LaCeB4C4 (P4/m)

LaCeB4C4 was modelled from YB2C2 (P4/mbm) by replacing Y by Ce, then replacing 50% of the Ce by La in an ordered pattern.

Structure relaxed by PBE in the program VASP. Also run on that structure: LAK (VASP). Relaxed separately: the machine-learned potential SevenNet-0.

Computing times, on virtual CPUs of a shared server
Method | k-points | One run
PBE (VASP) | 6×6×8 | 3.7 min on 1 CPU
LAK (VASP) | 6×6×8 | 6.6 min on 1 CPU
SevenNet-0 | n/a | under 1 s on 1 CPU
One run is the wall time to compute the 10-atom cell from scratch, at fixed geometry with those k-points, plus any analysis of its bands, orbitals and charges, which differs between methods.

The density of states is a broadened average over interpolated bands, and can be 20% or more from the value at the Fermi level itself. The orbitals' densities at the program's own Fermi level add up to more than the PBE density of states. Two such values in three are over 10% too low, and some by half. The formation energy's elemental references include diamond-cubic C.

The crystal is tetragonal, P4/m (No. 83), with a = 5.390 Å, c = 3.869 Å. Its sites are B 4k (0.361, 0.136, 1/2); C 4k (0.160, 0.337, 1/2); La 1c (1/2, 1/2, 0); Ce 1a (0, 0, 0).

At 0 K, SevenNet-0 finds no imaginary vibration in a supercell of 80 atoms. Its PBE energy of mixing from CeB2C2 and LaB2C2 in the P4/mbm structure is +8 meV/atom.

Formation energy (eV/atom): PBE gives −0.481, SevenNet-0 gives −0.507
Volume per atom (Å³): PBE gives 11.24, SevenNet-0 gives 11.25
Bulk modulus (GPa): SevenNet-0 gives 145
Density of states within 0.4 eV of E_F (states/eV per atom): PBE gives 0.66, LAK gives 0.53

It has no band gap in PBE, and the states at the Fermi level are mainly Ce f.